Crystal record: Ir5Al7 (P3m1)

Ir5Al7 was derived from Rh5Co7 (P3m1; itself made from Co by substitution) by replacing Rh by Ir, then replacing Co by Al.

Structure relaxed by PBEsol in our DFT code. Also run on that structure: the hybrid HSE06 (our DFT code). Relaxed separately: the machine-learned potential SevenNet-0.

Computing times, on virtual CPUs of a shared AMD EPYC server
Method | k-points | One run
PBEsol (our DFT code) | 13×13×1 | 34 s on 1 CPU
r2SCAN (Quantum ESPRESSO) | 13×13×1 | not given
mBEEF (VASP) | 13×13×1 | not given
HSE06 (our DFT code) | 12×12×1 | 76 s on 4 CPUs
SevenNet-0 | n/a | under 1 s on 1 CPU
One run is the wall time to compute the 12-atom cell from scratch, at fixed geometry with those k-points, plus any analysis of its bands, orbitals and charges, which differs between methods.

HSE06 tends to make a metal's bands too wide and its moments too large, so a GGA is often nearer to measurement. The density of states is a broadened average over interpolated bands, and can be 20% or more from the value at the Fermi level itself.

Method | Formation energy (eV/atom) | Volume per atom (Å³) | Bulk modulus (GPa) | Density of states within 0.4 eV of E_F (states/eV per atom)
PBEsol | −0.392 | 14.49 | n/a | 0.51
HSE06 | n/a | n/a | n/a | 0.40
SevenNet-0 | −0.562 | 14.73 | 228 | n/a

It has no band gap in PBEsol, and the states at the Fermi level are mainly Ir d. It has none in HSE06 either.

At 0 K, SevenNet-0 finds no imaginary vibration in a supercell of 48 atoms.

The crystal is trigonal, P3m1 (No. 156), with a = 2.843 Å, c = 24.842 Å. Its sites are Al 1a (0, 0, 0.0387), 1a (0, 0, 0.1973), 1b (1/3, 2/3, 0.2897), 1a (0, 0, 0.3827), 1b (1/3, 2/3, 0.6285), 1b (1/3, 2/3, 0.7883), 1a (0, 0, 0.8792); Ir 1b (1/3, 2/3, 0.1183), 1b (1/3, 2/3, 0.4589), 1a (0, 0, 0.5508), 1a (0, 0, 0.7089), 1b (1/3, 2/3, 0.9587).